Computed properties of SnSi4C3Ge2 (I-4m2)

The starting structure is that of SiC (F-43m), with 1/5 of the Si replaced by Sn and 2/5 of the C replaced by Ge in one ordered arrangement.

How was it computed?
Structure relaxed by PBEsol in the program Quantum ESPRESSO. Relaxed separately: the machine-learned potential PET-OMat-S.

Computing times, on virtual CPUs of a shared server
Method | k-points | One run
PBEsol (Quantum ESPRESSO) | 9×9×9 | 3.8 min on 8 CPUs
r2SCAN (VASP) | 9×9×9 | not given
PET-OMat-S | n/a | under 1 s on 1 CPU
One run is the wall time to compute the 10-atom cell from scratch, at fixed geometry with those k-points, plus any analysis of its bands, orbitals and charges, which differs between methods.

The density of states is a broadened average over interpolated bands, and can be 20% or more from the value at the Fermi level itself. The formation energy's elemental references include diamond-cubic C.

Where are the atoms?
data_SnSi4C3Ge2
_symmetry_space_group_name_H-M 'I-4m2'
_symmetry_Int_Tables_number 119
_cell_length_a 3.455
_cell_length_b 3.455
_cell_length_c 25.409
_cell_angle_alpha 90
_cell_angle_beta 90
_cell_angle_gamma 90
loop_
_atom_site_label
_atom_site_fract_x
_atom_site_fract_y
_atom_site_fract_z
C1 0 0 0.3026
C2 0 0 0.5
Si1 0.5 0 0.1596
Si2 0 0.5 0.0389
Ge1 0 0 0.0991
Sn1 0 0.5 0.25

What does the calculation predict?
Formation energy (eV/atom): PBEsol gives 0.375, PET-OMat-S gives 0.376
Volume per atom (Å³): PBEsol gives 15.16, PET-OMat-S gives 15.56
Bulk modulus (GPa): PET-OMat-S gives 114
Density of states at E_F (states/eV per atom): PBEsol gives 0.14

It has no band gap in PBEsol, and the states at the Fermi level are mainly Si p and Ge p.

What is known of its stability?
At 0 K, PET-OMat-S finds no imaginary vibration in a supercell of 40 atoms. In PBEsol it is unstable against its elements.